Mo6NiRh (Pm-3)

This crystal was built from Mo6RuRh (Pm-3; itself made from Mo6RuIr by substitution) by replacing Ru by Ni.

The geometry is from PBE (Quantum ESPRESSO, 45 Ry cutoff) under symmetry constraints. Values from the machine-learned potential MACE-MPA-0 follow a separate relaxation.

Computing times, on virtual CPUs of a shared server
Method | k-points | One run
PBE (Quantum ESPRESSO) | 8×8×8 | 1.8 min on 8 CPUs
MACE-MPA-0 | n/a | under 1 s on 1 CPU
One run is the wall time to compute the 8-atom cell from scratch, at fixed geometry with those k-points, plus any analysis of its bands, orbitals and charges, which differs between methods.

The density of states is a broadened average over interpolated bands, and can be 20% or more from the value at the Fermi level itself. The properties listed below are for a state with no moment on Ni.

Property | PBE | MACE-MPA-0
Formation energy (eV/atom) | 0.019 | −0.001
Volume per atom (Å³) | 14.98 | 14.99
Bulk modulus (GPa) | n/a | 279
Density of states at E_F (states/eV per atom) | 1.24 | n/a

It has no band gap in PBE, and the states at the Fermi level are mainly Mo d.

At 0 K, MACE-MPA-0 finds no imaginary vibration in a supercell of 64 atoms.

The crystal is cubic (Pm-3). Its primitive cell in POSCAR format:
Mo6NiRh
1.0
4.9299 0 0
0 4.9299 0
0 0 4.9299
Mo Ni Rh
6 1 1
Direct
0 0.5 0.7529
0.5 0.2471 0
0.7529 0 0.5
0 0.5 0.2471
0.5 0.7529 0
0.2471 0 0.5
0 0 0
0.5 0.5 0.5